Relaxed structures: CdZnO2

One point defect at a time was put into CdZnO2: Cd vacancy; Li interstitial. The perfect cell has 36 atoms. Its lattice was held, and the atoms relaxed.

A neutral Cd vacancy in CdZnO2 (P3m1), 36-atom cell, spin-polarized, relaxed in PBEsol (VASP):
{"group": "R3m", "cell": {"a": 10.14, "c": 16.909}, "sites": [["Cd", "3a", 0, 0, 0.499], ["Cd", "3a", 0, 0, 0.8323], ["Cd", "18c", 0.0108, 0.3438, 0.8368], ["O", "3a", 0, 0, 0.3167], ["O", "3a", 0, 0, 0.6311], ["O", "3a", 0, 0, 0.9618], ["O", "9b", 0.1024, 0.5512, 0.12], ["O", "9b", 0.1076, 0.2153, 0.1131], ["O", "9b", 0.1098, 0.5549, 0.4471], ["O", "18c", 0.0012, 0.3342, 0.9669], ["Zn", "9b", 0.1089, 0.2179, 0.0007], ["Zn", "9b", 0.11, 0.22, 0.3366], ["Zn", "9b", 0.111, 0.5555, 0.332]]}

A neutral Li interstitial in CdZnO2 (P3m1), 36-atom cell, relaxed in PBEsol (VASP):
{"group": "R3m", "cell": {"a": 10.14, "c": 16.909}, "sites": [["Cd", "9b", 0.1009, 0.5505, 0.3938], ["Cd", "9b", 0.102, 0.551, 0.7366], ["Cd", "9b", 0.1109, 0.2218, 0.3955], ["Li", "3a", 0, 0, 0.9681], ["O", "9b", 0.1083, 0.2166, 0.5262], ["O", "9b", 0.1098, 0.2197, 0.8586], ["O", "9b", 0.1108, 0.5554, 0.864], ["O", "9b", 0.2061, 0.1031, 0.0044], ["O", "9b", 0.2199, 0.11, 0.6771], ["O", "9b", 0.2218, 0.4435, 0.0085], ["Zn", "9b", 0.2164, 0.4328, 0.5536], ["Zn", "9b", 0.2205, 0.441, 0.8943], ["Zn", "9b", 0.2216, 0.1108, 0.5625]]}
